Relaxed structures: La2Rh3CuGa4

In La2Rh3CuGa4, one Ga atom in 16 (site 2 of 3) was replaced by In or Sn. All runs used one cell of 40 atoms, in which the atoms and the lattice relaxed.

La2Rh3CuGa4 (P-4m2), relaxed in SOGGA (VASP):
{"group": "P-4m2", "cell": {"a": 4.238, "c": 10.106}, "sites": [["Cu", "1b", 0.5, 0.5, 0], ["Ga", "1c", 0.5, 0.5, 0.5], ["Ga", "1d", 0, 0, 0.5], ["Ga", "2g", 0, 0.5, 0.8767], ["La", "2g", 0, 0.5, 0.2473], ["Rh", "1a", 0, 0, 0], ["Rh", "2g", 0, 0.5, 0.6315]]}

La2Rh3CuGa4 (P-4m2), relaxed in r2SCAN+SOC (our DFT code):
{"group": "P-4m2", "cell": {"a": 4.306, "c": 10.121}, "sites": [["Cu", "1b", 0.5, 0.5, 0], ["Ga", "1c", 0.5, 0.5, 0.5], ["Ga", "1d", 0, 0, 0.5], ["Ga", "2g", 0, 0.5, 0.8779], ["La", "2g", 0, 0.5, 0.2461], ["Rh", "1a", 0, 0, 0], ["Rh", "2g", 0, 0.5, 0.6294]]}

In substituting for Ga (site 2 of 3) in La2Rh3CuGa4 (P-4m2), 1 in 16, relaxed in r2SCAN (our DFT code):
{"group": "I-4m2", "cell": {"a": 8.631, "c": 20.341}, "sites": [["Cu", "8h", 0.2497, 0.2503, 0.25], ["Ga", "2b", 0, 0, 0.5], ["Ga", "4f", 0, 0.5, 0.5049], ["Ga", "8g", 0.2496, 0.2496, 0], ["Ga", "8i", 0, 0.2493, 0.6895], ["Ga", "8i", 0, 0.2505, 0.1896], ["In", "2a", 0, 0, 0], ["La", "8i", 0, 0.2496, 0.373], ["La", "8i", 0, 0.2522, 0.8708], ["Rh", "2c", 0, 0.5, 0.25], ["Rh", "2d", 0, 0.5, 0.75], ["Rh", "4e", 0, 0, 0.2494], ["Rh", "8i", 0, 0.2475, 0.5657], ["Rh", "8i", 0, 0.2667, 0.0667]]}

In substituting for Ga (site 2 of 3) in La2Rh3CuGa4 (P-4m2), 1 in 16, relaxed in PBEsol (our DFT code):
{"group": "I-4m2", "cell": {"a": 8.529, "c": 20.328}, "sites": [["Cu", "8h", 0.2495, 0.2505, 0.25], ["Ga", "2b", 0, 0, 0.5], ["Ga", "4f", 0, 0.5, 0.5058], ["Ga", "8g", 0.25, 0.25, 0.5], ["Ga", "8i", 0, 0.2494, 0.6893], ["Ga", "8i", 0, 0.2506, 0.189], ["In", "2a", 0, 0, 0], ["La", "8i", 0, 0.2494, 0.3733], ["La", "8i", 0, 0.2515, 0.8711], ["Rh", "2c", 0, 0.5, 0.25], ["Rh", "2d", 0, 0.5, 0.75], ["Rh", "4e", 0, 0, 0.2491], ["Rh", "8i", 0, 0.2468, 0.5668], ["Rh", "8i", 0, 0.2677, 0.0672]]}

In substituting for Ga (site 2 of 3) in La2Rh3CuGa4 (P-4m2), 1 in 16, relaxed in SOGGA (VASP):
{"group": "I-4m2", "cell": {"a": 8.492, "c": 20.313}, "sites": [["Cu", "8h", 0.2495, 0.2505, 0.25], ["Ga", "2b", 0, 0, 0.5], ["Ga", "4f", 0, 0.5, 0.506], ["Ga", "8g", 0.2499, 0.2499, 0.5], ["Ga", "8i", 0, 0.2495, 0.6891], ["Ga", "8i", 0, 0.2505, 0.1888], ["In", "2a", 0, 0, 0], ["La", "8i", 0, 0.2493, 0.3733], ["La", "8i", 0, 0.2513, 0.8713], ["Rh", "2c", 0, 0.5, 0.25], ["Rh", "2d", 0, 0.5, 0.75], ["Rh", "4e", 0, 0, 0.2492], ["Rh", "8i", 0, 0.2466, 0.567], ["Rh", "8i", 0, 0.2681, 0.0673]]}

In substituting for Ga (site 2 of 3) in La2Rh3CuGa4 (P-4m2), 1 in 16, relaxed in r2SCAN+SOC (our DFT code):
{"group": "I-4m2", "cell": {"a": 8.631, "c": 20.342}, "sites": [["Cu", "8h", 0.2497, 0.2503, 0.25], ["Ga", "2b", 0, 0, 0.5], ["Ga", "4f", 0, 0.5, 0.5048], ["Ga", "8g", 0.2496, 0.2496, 0], ["Ga", "8i", 0, 0.2493, 0.6895], ["Ga", "8i", 0, 0.2505, 0.1896], ["In", "2a", 0, 0, 0], ["La", "8i", 0, 0.2495, 0.373], ["La", "8i", 0, 0.2521, 0.8708], ["Rh", "2c", 0, 0.5, 0.25], ["Rh", "2d", 0, 0.5, 0.75], ["Rh", "4e", 0, 0, 0.2494], ["Rh", "8i", 0, 0.2477, 0.5657], ["Rh", "8i", 0, 0.2666, 0.0667]]}

In substituting for Ga (site 2 of 3) in La2Rh3CuGa4 (P-4m2), 1 in 16, relaxed in HSE06 (our DFT code):
{"group": "I-4m2", "cell": {"a": 8.674, "c": 20.187}, "sites": [["Cu", "8h", 0.2498, 0.2502, 0.25], ["Ga", "2b", 0, 0, 0.5], ["Ga", "4f", 0, 0.5, 0.5051], ["Ga", "8g", 0.2492, 0.2492, 0], ["Ga", "8i", 0, 0.2494, 0.6893], ["Ga", "8i", 0, 0.2502, 0.1896], ["In", "2a", 0, 0, 0], ["La", "8i", 0, 0.25, 0.373], ["La", "8i", 0, 0.2524, 0.8709], ["Rh", "2c", 0, 0.5, 0.25], ["Rh", "2d", 0, 0.5, 0.75], ["Rh", "4e", 0, 0, 0.2497], ["Rh", "8i", 0, 0.2476, 0.5651], ["Rh", "8i", 0, 0.2668, 0.0662]]}

Sn substituting for Ga (site 2 of 3) in La2Rh3CuGa4 (P-4m2), 1 in 16, relaxed in r2SCAN (our DFT code):
{"group": "I-4m2", "cell": {"a": 8.66, "c": 20.224}, "sites": [["Cu", "8h", 0.2497, 0.2503, 0.25], ["Ga", "2b", 0, 0, 0.5], ["Ga", "4f", 0, 0.5, 0.5026], ["Ga", "8g", 0.2488, 0.2488, 0.5], ["Ga", "8i", 0, 0.2489, 0.6898], ["Ga", "8i", 0, 0.2508, 0.1895], ["La", "8i", 0, 0.2499, 0.3725], ["La", "8i", 0, 0.253, 0.8713], ["Rh", "2c", 0, 0.5, 0.25], ["Rh", "2d", 0, 0.5, 0.75], ["Rh", "4e", 0, 0, 0.2492], ["Rh", "8i", 0, 0.2494, 0.5654], ["Rh", "8i", 0, 0.262, 0.0661], ["Sn", "2a", 0, 0, 0]]}

Sn substituting for Ga (site 2 of 3) in La2Rh3CuGa4 (P-4m2), 1 in 16, relaxed in PBEsol (our DFT code):
{"group": "I-4m2", "cell": {"a": 8.566, "c": 20.186}, "sites": [["Cu", "8h", 0.2494, 0.2506, 0.25], ["Ga", "2b", 0, 0, 0.5], ["Ga", "4f", 0, 0.5, 0.5035], ["Ga", "8g", 0.2484, 0.2484, 0.5], ["Ga", "8i", 0, 0.2489, 0.6896], ["Ga", "8i", 0, 0.2509, 0.1889], ["La", "8i", 0, 0.2498, 0.3727], ["La", "8i", 0, 0.2524, 0.8714], ["Rh", "2c", 0, 0.5, 0.25], ["Rh", "2d", 0, 0.5, 0.75], ["Rh", "4e", 0, 0, 0.2489], ["Rh", "8i", 0, 0.2489, 0.5664], ["Rh", "8i", 0, 0.2629, 0.0665], ["Sn", "2a", 0, 0, 0]]}

Sn substituting for Ga (site 2 of 3) in La2Rh3CuGa4 (P-4m2), 1 in 16, relaxed in SOGGA (VASP):
{"group": "I-4m2", "cell": {"a": 8.525, "c": 20.182}, "sites": [["Cu", "8h", 0.2494, 0.2506, 0.25], ["Ga", "2b", 0, 0, 0.5], ["Ga", "4f", 0, 0.5, 0.5037], ["Ga", "8g", 0.2484, 0.2484, 0.5], ["Ga", "8i", 0, 0.2491, 0.6894], ["Ga", "8i", 0, 0.2508, 0.1887], ["La", "8i", 0, 0.2495, 0.373], ["La", "8i", 0, 0.2523, 0.8717], ["Rh", "2c", 0, 0.5, 0.25], ["Rh", "2d", 0, 0.5, 0.75], ["Rh", "4e", 0, 0, 0.249], ["Rh", "8i", 0, 0.2486, 0.5667], ["Rh", "8i", 0, 0.2631, 0.0666], ["Sn", "2a", 0, 0, 0]]}

Sn substituting for Ga (site 2 of 3) in La2Rh3CuGa4 (P-4m2), 1 in 16, relaxed in r2SCAN+SOC (our DFT code):
{"group": "I-4m2", "cell": {"a": 8.659, "c": 20.23}, "sites": [["Cu", "8h", 0.2499, 0.2501, 0.25], ["Ga", "2b", 0, 0, 0.5], ["Ga", "4f", 0, 0.5, 0.5025], ["Ga", "8g", 0.2488, 0.2488, 0.5], ["Ga", "8i", 0, 0.249, 0.6897], ["Ga", "8i", 0, 0.2507, 0.1895], ["La", "8i", 0, 0.25, 0.3726], ["La", "8i", 0, 0.2528, 0.8714], ["Rh", "2c", 0, 0.5, 0.25], ["Rh", "2d", 0, 0.5, 0.75], ["Rh", "4e", 0, 0, 0.2493], ["Rh", "8i", 0, 0.2494, 0.5654], ["Rh", "8i", 0, 0.2619, 0.0662], ["Sn", "2a", 0, 0, 0]]}

Sn substituting for Ga (site 2 of 3) in La2Rh3CuGa4 (P-4m2), 1 in 16, relaxed in HSE06 (our DFT code):
{"group": "I-4m2", "cell": {"a": 8.71, "c": 20.038}, "sites": [["Cu", "8h", 0.2498, 0.2502, 0.75], ["Ga", "2b", 0, 0, 0.5], ["Ga", "4f", 0, 0.5, 0.5016], ["Ga", "8g", 0.2496, 0.2496, 0.5], ["Ga", "8i", 0, 0.249, 0.6893], ["Ga", "8i", 0, 0.2501, 0.1897], ["La", "8i", 0, 0.2511, 0.3723], ["La", "8i", 0, 0.2534, 0.8716], ["Rh", "2c", 0, 0.5, 0.25], ["Rh", "2d", 0, 0.5, 0.75], ["Rh", "4e", 0, 0, 0.2499], ["Rh", "8i", 0, 0.2503, 0.5643], ["Rh", "8i", 0, 0.2608, 0.0658], ["Sn", "2a", 0, 0, 0]]}
